Crystal record: MnTiN2 (P63/mmc)

This crystal was built from CuMoN2 (P63/mmc; itself made from MgMoN2 by substitution) by replacing Mo by Ti, then replacing Cu by Mn.

We optimised the atoms and lattice with plane-wave PBEsol in VASP, keeping the symmetry. For comparison we relaxed it with the machine-learned potential SevenNet-l3i5.

Computing times, on virtual CPUs of a shared server
Method | k-points | One run
PBEsol (VASP) | 15×15×4 | 3 min on 2 CPUs
SevenNet-l3i5 | n/a | 1.1 s on 1 CPU
One run is the wall time to compute the 8-atom cell from scratch, at fixed geometry with those k-points, plus any analysis of its bands, orbitals and charges, which differs between methods.

The density of states is a broadened average over interpolated bands, and can be 20% or more from the value at the Fermi level itself. The formation energy's elemental references include antiferromagnetic fcc Mn. Bulk MnTiN2 was computed with parallel spins. At its relaxed geometry under PBEsol, the lower of two antiparallel starts ends about 35 meV per magnetic atom lower, so the moment, gap and stability given are not the ground state's.

Property | Method and value
Formation energy (eV/atom) | PBEsol gives −1.058, SevenNet-l3i5 gives −0.902
Spin moment per atom (μB) | PBEsol gives 0.56
Volume per atom (Å³) | PBEsol gives 8.70, SevenNet-l3i5 gives 8.93
Bulk modulus (GPa) | SevenNet-l3i5 gives 254
Density of states at E_F (states/eV per atom) | PBEsol gives 0.72

It has no band gap in PBEsol, and the states at the Fermi level are mainly Mn d and Ti d.

At 0 K, SevenNet-l3i5 finds no imaginary vibration in a supercell of 32 atoms.

The crystal is hexagonal (P63/mmc). Its primitive cell in POSCAR format:
MnTiN2
1.0
2.8894 0 0
-1.4447 2.5023 0
0 0 9.6233
N Mn Ti
4 2 2
Direct
0.3333 0.6667 0.1165
0.3333 0.6667 0.3835
0.6667 0.3333 0.6165
0.6667 0.3333 0.8835
0 0 0
0 0 0.5
0.6667 0.3333 0.25
0.3333 0.6667 0.75